Relaxed structures: In3GaN4

Biaxial strain was applied to In3GaN4 in the (100) plane. Positive strain is tensile. Indices refer to the conventional cell of the ordered crystal (Cm). The atoms and the rest of the lattice relaxed, so that the only stress is the imposed one.

In3GaN4 (Cm), -2.4% biaxial strain in the (100) plane, relaxed in PBEsol (VASP):
{"group": "Cm", "cell": {"a": 12.768, "b": 3.36, "c": 5.837, "beta": 116.93}, "sites": [["Ga", "2a", 0.0007, 0, 0.338], ["In", "2a", 0.0022, 0.5, 0.8311], ["In", "2a", 0.2461, 0.5, 0.4148], ["In", "2a", 0.2578, 0, 0.9225], ["N", "2a", 0.1728, 0, 0.5119], ["N", "2a", 0.1874, 0.5, 0.0174], ["N", "2a", 0.4352, 0.5, 0.5819], ["N", "2a", 0.4478, 0, 0.1325]]}

In3GaN4 (Cm), -1.2% biaxial strain in the (100) plane, relaxed in PBEsol (VASP):
{"group": "Cm", "cell": {"a": 12.718, "b": 3.401, "c": 5.908, "beta": 117.42}, "sites": [["Ga", "2a", 0.0006, 0, 0.3382], ["In", "2a", 0.0006, 0.5, 0.8297], ["In", "2a", 0.2451, 0.5, 0.4129], ["In", "2a", 0.2563, 0, 0.9218], ["N", "2a", 0.1745, 0, 0.5131], ["N", "2a", 0.188, 0.5, 0.018], ["N", "2a", 0.4364, 0.5, 0.5827], ["N", "2a", 0.4486, 0, 0.1336]]}

In3GaN4 (Cm), +1.2% biaxial strain in the (100) plane, relaxed in PBEsol (VASP):
{"group": "Cm", "cell": {"a": 12.619, "b": 3.484, "c": 6.052, "beta": 118.41}, "sites": [["Ga", "2a", 0.0003, 0, 0.3386], ["In", "2a", 0.2428, 0.5, 0.409], ["In", "2a", 0.2536, 0, 0.9204], ["In", "2a", 0.4976, 0, 0.8268], ["N", "2a", 0.1777, 0, 0.5156], ["N", "2a", 0.1893, 0.5, 0.0195], ["N", "2a", 0.4385, 0.5, 0.5846], ["N", "2a", 0.4502, 0, 0.1356]]}

In3GaN4 (Cm), +2.4% biaxial strain in the (100) plane, relaxed in PBEsol (VASP):
{"group": "Cm", "cell": {"a": 12.568, "b": 3.525, "c": 6.124, "beta": 118.9}, "sites": [["Ga", "2a", 0.0001, 0, 0.3389], ["In", "2a", 0.2415, 0.5, 0.4071], ["In", "2a", 0.2524, 0, 0.9197], ["In", "2a", 0.4961, 0, 0.8251], ["N", "2a", 0.1793, 0, 0.517], ["N", "2a", 0.1901, 0.5, 0.0203], ["N", "2a", 0.4395, 0.5, 0.5855], ["N", "2a", 0.4511, 0, 0.1364]]}

In3GaN4 (Cm), +2.4% biaxial strain in the (100) plane, other dimensions held, relaxed in PBEsol (VASP):
{"group": "Cm", "cell": {"a": 12.736, "b": 3.525, "c": 6.124, "beta": 118.48}, "sites": [["Ga", "2a", 0.0005, 0, 0.3392], ["In", "2a", 0.2427, 0.5, 0.4086], ["In", "2a", 0.2531, 0, 0.9202], ["In", "2a", 0.4977, 0, 0.8268], ["N", "2a", 0.178, 0, 0.5155], ["N", "2a", 0.1894, 0.5, 0.0197], ["N", "2a", 0.4388, 0.5, 0.5852], ["N", "2a", 0.4498, 0, 0.1349]]}
